Relaxed structures: CoAgTe4

Biaxial strain was applied to CoAgTe4 in the (001) plane. Positive strain is tensile. Indices refer to the conventional cell of the ordered crystal (P2/m). The atoms and the rest of the lattice relaxed, so that the only stress is the imposed one.

CoAgTe4 (P2/m), -0.75% biaxial strain in the (001) plane, relaxed in rev-vdW-DF2 (VASP):
{"group": "P2/m", "cell": {"a": 5.166, "b": 3.894, "c": 7.352, "beta": 93.19}, "sites": [["Ag", "1d", 0.5, 0, 0], ["Co", "1h", 0.5, 0.5, 0.5], ["Te", "2m", 0.2356, 0, 0.6245], ["Te", "2n", 0.2408, 0.5, 0.1956]]}

CoAgTe4 (P2/m), +0.75% biaxial strain in the (001) plane, relaxed in rev-vdW-DF2 (VASP):
{"group": "P2/m", "cell": {"a": 5.244, "b": 3.953, "c": 7.265, "beta": 92.46}, "sites": [["Ag", "1d", 0.5, 0, 0], ["Co", "1h", 0.5, 0.5, 0.5], ["Te", "2m", 0.2352, 0, 0.6227], ["Te", "2n", 0.2466, 0.5, 0.1937]]}

CoAgTe4 (P2/m), +1.5% biaxial strain in the (001) plane, relaxed in rev-vdW-DF2 (VASP):
{"group": "P2/m", "cell": {"a": 5.284, "b": 3.982, "c": 7.228, "beta": 92.14}, "sites": [["Ag", "1d", 0.5, 0, 0], ["Co", "1h", 0.5, 0.5, 0.5], ["Te", "2m", 0.2352, 0, 0.6216], ["Te", "2n", 0.2498, 0.5, 0.1927]]}

CoAgTe4 (P2/m), +1.5% biaxial strain in the (001) plane, other dimensions held, relaxed in rev-vdW-DF2 (VASP):
{"group": "P2/m", "cell": {"a": 5.283, "b": 3.982, "c": 7.306, "beta": 92.86}, "sites": [["Ag", "1d", 0.5, 0, 0], ["Co", "1h", 0.5, 0.5, 0.5], ["Te", "2m", 0.2362, 0, 0.62], ["Te", "2n", 0.2515, 0.5, 0.1924]]}
